Relaxed structures from a DFT study of Si on Ga's site in Ga2O3 (C2/m); tetrahedral Ga site

They can include metastable forms, forms that only their symmetry keeps from distorting, and reference structures, such as a clean host or a free molecule. Many lattices were held, and may come from another functional.

A supercell with the defect (35 Ga, 54 O and 1 Si atoms, charge +1), relaxed in r2SCAN:
90
Lattice="0 9.1397 0 7.5287 4.5699 -5.651 -10.8849 0 -5.6579" pbc="T T T"
O -3.55 5.943 -9.894
O -3.625 9.14 -9.943
O -3.551 12.336 -9.894
Si -2.663 4.569 -9.628
Ga -2.645 7.598 -9.644
Ga -2.645 10.681 -9.644
O -5.908 4.571 -9.1
O 0.227 6.105 -9.087
O -5.848 7.599 -9.1
O 0.203 9.141 -9.093
O -5.848 10.682 -9.1
O 0.228 12.176 -9.087
O -2.251 4.57 -8.032
O -2.213 7.611 -7.868
O -2.213 10.668 -7.867
Ga -5.464 4.571 -7.314
Ga 0.709 6.099 -7.314
Ga -5.463 7.619 -7.298
Ga 0.692 9.141 -7.317
Ga -5.463 10.661 -7.298
Ga 0.709 12.182 -7.313
O -4.464 3.049 -7.03
O 1.696 4.571 -7.028
O -4.464 6.092 -7.032
O 1.696 7.624 -7.018
O -4.468 9.141 -7.014
O 1.696 10.657 -7.018
Ga -8.693 1.562 -6.716
Ga -2.558 3.033 -6.703
Ga -8.684 4.572 -6.715
Ga 3.603 4.57 -6.706
Ga -2.558 6.107 -6.705
Ga -8.693 7.584 -6.713
Ga 3.607 7.617 -6.692
Ga -2.554 9.14 -6.699
Ga 3.607 10.662 -6.692
O -6.83 1.494 -6.001
O -0.668 3.062 -6.045
O -6.8 4.571 -6.005
O 5.501 4.571 -5.996
O -0.668 6.079 -6.045
O -6.829 7.649 -6
O 5.516 7.598 -5.99
O -0.658 9.14 -6.017
O 5.516 10.682 -5.99
O -2.719 4.57 -5.361
O -8.855 3.04 -5.31
O -8.855 6.102 -5.309
O 3.434 6.095 -5.294
O -2.712 7.617 -5.301
O 3.45 9.14 -5.267
O -2.713 10.663 -5.301
O 3.434 12.186 -5.294
O -8.965 9.138 -5.102
Ga -6.954 3.051 -4.596
Ga -0.816 4.571 -4.634
Ga -6.954 6.091 -4.596
Ga 5.313 6.078 -4.609
Ga -0.824 7.622 -4.613
Ga -6.957 9.14 -4.569
Ga 5.343 9.14 -4.6
Ga -0.824 10.66 -4.613
Ga 5.313 12.202 -4.609
O -5.038 3.049 -4.279
O 1.09 4.571 -4.29
O -5.038 6.091 -4.279
O 1.09 7.618 -4.268
O -5.042 9.14 -4.265
O 1.09 10.663 -4.268
Ga -4.043 1.523 -3.979
Ga 2.086 3.051 -3.997
Ga -4.033 4.57 -3.992
Ga 2.086 6.091 -3.996
Ga -4.042 7.617 -3.979
Ga 2.087 9.14 -3.97
O -1.184 3.053 -3.468
O -1.183 6.09 -3.468
O -1.173 9.141 -3.445
O -3.56 1.527 -2.203
O 2.575 3.055 -2.221
O -3.552 4.57 -2.206
O 2.574 6.089 -2.22
O -3.56 7.613 -2.203
O 2.521 9.142 -2.159
Ga -0.711 3.052 -1.691
Ga -0.711 6.091 -1.691
Ga -0.697 9.142 -1.672
O 0.287 1.532 -1.358
O 0.293 4.572 -1.399
O 0.287 7.611 -1.358

A supercell with the defect (63 Ga, 96 O and 1 Si atoms, charge +1), relaxed in r2SCAN:
160
Lattice="0 -12.1863 0 10.8849 0 5.6579 -2.7817 -6.0931 11.3065" pbc="T T T"
O -0.193 -10.818 1.418
O -0.274 -7.643 1.37
O -0.274 -4.543 1.37
O -0.193 -1.368 1.418
Si 0.699 -12.186 1.683
Ga 0.718 -9.169 1.667
Ga 0.702 -6.093 1.663
Ga 0.718 -3.017 1.667
O 3.587 -10.653 2.221
O 3.567 -7.615 2.212
O 3.567 -4.572 2.212
O 3.587 -1.534 2.221
O 1.123 -12.186 3.274
O 1.159 -9.147 3.442
O 1.159 -6.093 3.446
O 1.159 -3.039 3.442
Ga 4.063 -10.656 3.994
Ga 4.045 -7.612 3.991
Ga 4.045 -4.574 3.991
Ga 4.063 -1.53 3.994
O 5.047 -12.186 4.28
O 5.048 -9.13 4.286
O 5.048 -6.093 4.285
O 5.048 -3.055 4.286
Ga 0.811 -13.721 4.602
Ga 6.951 -12.186 4.603
Ga 0.811 -10.65 4.603
Ga 6.958 -9.138 4.616
Ga 0.811 -7.612 4.61
Ga 6.963 -6.092 4.615
Ga 0.811 -4.573 4.61
Ga 6.958 -3.047 4.616
O 2.691 -13.692 5.266
O 8.854 -12.186 5.31
O 2.691 -10.681 5.266
O 8.868 -9.166 5.317
O 2.7 -7.618 5.298
O 8.857 -6.093 5.305
O 2.7 -4.568 5.298
O 8.868 -3.019 5.317
O 0.642 -12.186 5.944
O 6.782 -10.663 6.016
O 0.647 -9.142 6.005
O 6.802 -7.624 6.026
O 0.641 -6.093 6.026
O 6.802 -4.562 6.026
O 0.647 -3.045 6.005
O 6.783 -1.522 6.016
Ga 2.544 -12.187 6.681
Ga 8.663 -10.68 6.694
Ga 2.529 -9.133 6.706
Ga 8.695 -7.62 6.707
Ga 2.533 -6.094 6.708
Ga 8.695 -4.566 6.707
Ga 2.529 -3.055 6.706
Ga 8.663 -1.505 6.693
O -1.683 -13.708 7.013
O 4.448 -12.186 7.022
O -1.683 -10.666 7.013
O 4.44 -9.139 7.027
O 4.446 -6.093 7.032
O 4.44 -3.048 7.027
O -1.685 -7.615 7.053
O -1.685 -4.573 7.053
Ga -0.692 -15.231 7.314
Ga 5.438 -13.711 7.323
Ga -0.685 -12.187 7.295
Ga 5.438 -10.662 7.323
Ga -0.692 -9.143 7.314
Ga 5.443 -7.617 7.321
Ga -0.687 -6.094 7.349
Ga 5.443 -4.57 7.321
O 2.174 -13.705 7.845
O 2.174 -10.669 7.844
O 8.328 -12.186 7.862
O 8.394 -9.167 7.858
O 2.162 -7.613 7.872
O 8.355 -6.093 7.866
O 2.162 -4.574 7.872
O 8.394 -3.019 7.858
O -0.213 -15.222 9.092
O 5.91 -13.713 9.099
O -0.209 -12.187 9.076
O 5.911 -10.66 9.099
O -0.214 -9.152 9.092
O 5.92 -7.619 9.098
O 5.92 -4.568 9.098
O -0.274 -6.094 9.162
Ga 2.643 -13.71 9.628
Ga 8.782 -12.186 9.646
Ga 2.643 -10.663 9.629
Ga 8.797 -9.144 9.653
Ga 2.633 -7.61 9.652
Ga 8.795 -6.093 9.652
Ga 2.633 -4.577 9.652
Ga 8.797 -3.042 9.653
O 3.631 -15.239 9.93
O 9.798 -13.7 9.918
O 3.639 -12.187 9.922
O 9.798 -10.672 9.918
O 3.631 -9.134 9.93
O 9.787 -7.619 9.945
O 3.64 -6.094 9.938
O 9.787 -4.567 9.945
Ga -0.574 -13.697 10.249
Ga -0.574 -10.677 10.249
Ga -0.587 -16.716 10.254
Ga 5.551 -15.235 10.263
Ga 5.55 -12.186 10.26
Ga 5.551 -9.138 10.263
Ga -0.587 -7.657 10.254
Ga 5.558 -6.093 10.259
O 7.447 -12.186 10.947
O 1.276 -16.791 10.965
O 7.454 -15.231 10.951
O 1.311 -13.716 10.95
O 1.311 -10.657 10.95
O 7.454 -9.141 10.951
O 1.276 -7.582 10.965
O 7.454 -6.093 10.957
O -0.746 -15.243 11.658
O 5.39 -13.711 11.663
O -0.744 -12.187 11.653
O 5.39 -10.661 11.663
O -0.747 -9.13 11.658
O 5.395 -7.616 11.664
O 5.395 -4.57 11.664
O -0.858 -6.093 11.867
Ga 1.154 -15.229 12.362
Ga 7.282 -13.71 12.35
Ga 1.151 -12.187 12.356
Ga 7.282 -10.664 12.35
Ga 1.153 -9.145 12.363
Ga 7.288 -7.615 12.353
Ga 1.15 -6.094 12.392
Ga 7.288 -4.572 12.353
O 3.063 -15.233 12.688
O 3.062 -12.186 12.695
O 3.063 -9.139 12.688
O 3.065 -6.093 12.696
Ga 4.064 -16.755 12.98
Ga 4.061 -13.709 12.983
Ga 4.061 -10.662 12.983
Ga 4.064 -7.617 12.98
O 6.932 -15.235 13.513
O 6.928 -12.187 13.51
O 6.932 -9.139 13.513
O 6.935 -6.094 13.523
O 4.535 -16.753 14.761
O 4.542 -13.711 14.763
O 4.542 -10.66 14.763
O 4.535 -7.618 14.76
Ga 7.4 -15.228 15.286
Ga 7.4 -12.187 15.285
Ga 7.4 -9.145 15.286
Ga 7.411 -6.094 15.294
O 8.391 -16.75 15.622
O 8.4 -13.708 15.575
O 8.4 -10.665 15.575
O 8.391 -7.623 15.622

A supercell with the defect (35 Ga, 54 O and 1 Si atoms, charge +1), relaxed in HSE06:
90
Lattice="0 9.1259 0 7.529 4.563 -5.6313 -10.8985 0 -5.6559" pbc="T T T"
O -3.558 5.934 -9.879
O -3.633 9.125 -9.929
O -3.558 12.316 -9.879
Si -2.675 4.562 -9.611
Ga -2.66 7.586 -9.629
Ga -2.66 10.665 -9.629
O -5.903 4.563 -9.083
O 0.239 6.094 -9.067
O -5.843 7.586 -9.085
O 0.216 9.126 -9.07
O -5.843 10.666 -9.085
O 0.24 12.157 -9.066
O -2.269 4.563 -8.017
O -2.238 7.6 -7.856
O -2.238 10.652 -7.856
Ga -5.465 4.563 -7.301
Ga 0.705 6.089 -7.295
Ga -5.464 7.607 -7.287
Ga 0.691 9.126 -7.296
Ga -5.464 10.645 -7.287
Ga 0.705 12.163 -7.295
O -4.473 3.044 -7.016
O 1.684 4.563 -7.009
O -4.474 6.083 -7.017
O 1.685 7.611 -6.999
O -4.478 9.126 -7.002
O 1.685 10.641 -6.998
Ga -8.705 1.56 -6.716
Ga -2.566 3.025 -6.692
Ga -8.698 4.564 -6.713
Ga 3.594 4.563 -6.694
Ga -2.567 6.1 -6.692
Ga -8.706 7.568 -6.714
Ga 3.599 7.606 -6.679
Ga -2.562 9.126 -6.69
Ga 3.599 10.645 -6.679
O -6.841 1.491 -6.007
O -0.677 3.057 -6.04
O -6.811 4.563 -6.01
O 5.496 4.563 -5.985
O -0.677 6.07 -6.039
O -6.84 7.636 -6.007
O 5.51 7.586 -5.982
O -0.666 9.126 -6.011
O 5.51 10.666 -5.982
O -8.863 3.034 -5.3
O -2.726 4.563 -5.344
O -8.863 6.091 -5.299
O 3.43 6.085 -5.272
O -2.718 7.606 -5.282
O -2.717 10.646 -5.282
O 3.43 12.167 -5.272
O 3.448 9.126 -5.245
O -8.974 9.123 -5.093
Ga -6.962 3.045 -4.592
Ga -0.82 4.563 -4.621
Ga -6.962 6.08 -4.592
Ga 5.305 6.068 -4.593
Ga -0.829 7.611 -4.597
Ga -6.964 9.125 -4.566
Ga 5.345 9.126 -4.584
Ga -0.829 10.642 -4.597
Ga 5.305 12.184 -4.593
O -5.044 3.043 -4.281
O 1.087 4.563 -4.285
O -5.044 6.081 -4.281
O 1.088 7.606 -4.262
O -5.048 9.125 -4.267
O 1.088 10.645 -4.262
Ga -4.059 1.52 -3.979
Ga 2.073 3.045 -3.992
Ga -4.051 4.562 -3.993
Ga 2.073 6.081 -3.992
Ga -4.059 7.604 -3.979
Ga 2.077 9.126 -3.965
O -1.168 3.047 -3.456
O -1.168 6.08 -3.456
O -1.158 9.126 -3.43
O -3.588 1.524 -2.207
O 2.553 3.05 -2.22
O -3.579 4.562 -2.211
O 2.553 6.077 -2.22
O -3.588 7.601 -2.207
O 2.502 9.126 -2.158
Ga -0.705 3.046 -1.683
Ga -0.705 6.081 -1.683
Ga -0.69 9.127 -1.66
O 0.285 1.53 -1.351
O 0.289 4.564 -1.391
O 0.285 7.598 -1.351

A supercell with the defect (35 Ga, 54 O and 1 Si atoms, charge +1), relaxed in PBEsol:
90
Lattice="0 9.148 0 7.5225 4.574 -5.6366 -10.8866 0 -5.6577" pbc="T T T"
O -3.56 5.953 -9.883
O -3.631 9.147 -9.931
O -3.56 12.341 -9.884
Si -2.668 4.573 -9.617
Ga -2.653 7.605 -9.631
Ga -2.653 10.689 -9.632
O -5.921 4.575 -9.091
O 0.21 6.108 -9.074
O -5.861 7.606 -9.092
O 0.188 9.149 -9.08
O -5.861 10.691 -9.092
O 0.212 12.188 -9.074
O -2.249 4.574 -8.015
O -2.21 7.617 -7.858
O -2.211 10.677 -7.858
Ga -5.464 4.575 -7.308
Ga 0.704 6.104 -7.304
Ga -5.463 7.626 -7.293
Ga 0.688 9.148 -7.307
Ga -5.462 10.671 -7.293
Ga 0.705 12.192 -7.304
O -4.468 3.052 -7.024
O 1.687 4.574 -7.019
O -4.468 6.098 -7.026
O 1.688 7.63 -7.009
O -4.472 9.149 -7.009
O 1.688 10.666 -7.008
Ga -8.694 1.559 -6.718
Ga -2.562 3.034 -6.697
Ga -8.687 4.574 -6.717
Ga 3.596 4.573 -6.698
Ga -2.562 6.114 -6.697
Ga -8.695 7.589 -6.716
Ga 3.6 7.624 -6.684
Ga -2.558 9.147 -6.695
Ga 3.6 10.67 -6.684
O -6.83 1.494 -5.998
O -0.672 3.063 -6.035
O -6.802 4.573 -6.002
O 5.495 4.574 -5.983
O -0.672 6.084 -6.034
O 5.509 7.605 -5.977
O -6.829 7.653 -5.998
O -0.662 9.148 -6.008
O 5.509 10.69 -5.977
O -2.724 4.574 -5.354
O -8.857 3.042 -5.311
O -8.857 6.106 -5.311
O 3.426 6.1 -5.286
O -2.717 7.624 -5.296
O 3.443 9.148 -5.26
O -2.717 10.672 -5.296
O 3.426 12.197 -5.286
O -8.962 9.146 -5.116
Ga -6.957 3.052 -4.593
Ga -0.82 4.575 -4.623
Ga -6.956 6.096 -4.593
Ga 5.303 6.084 -4.596
Ga -0.828 7.629 -4.602
Ga -6.956 9.148 -4.567
Ga 5.338 9.148 -4.587
Ga -0.828 10.669 -4.602
Ga 5.303 12.213 -4.596
O -5.04 3.05 -4.276
O 1.086 4.574 -4.282
O -5.04 6.095 -4.276
O 1.086 7.624 -4.26
O -5.043 9.147 -4.262
O 1.086 10.671 -4.26
Ga -4.048 1.524 -3.976
Ga 2.078 3.052 -3.989
Ga -4.041 4.573 -3.989
Ga 2.078 6.095 -3.989
Ga -4.048 7.622 -3.976
Ga 2.079 9.148 -3.964
O -1.194 3.055 -3.462
O -1.194 6.095 -3.462
O -1.183 9.149 -3.44
O -3.555 1.527 -2.204
O 2.58 3.055 -2.217
O -3.547 4.573 -2.208
O 2.58 6.092 -2.217
O -3.555 7.618 -2.204
O 2.528 9.148 -2.158
Ga -0.708 3.054 -1.689
Ga -0.708 6.096 -1.689
Ga -0.694 9.149 -1.67
O 0.286 1.533 -1.357
O 0.291 4.575 -1.398
O 0.285 7.617 -1.358
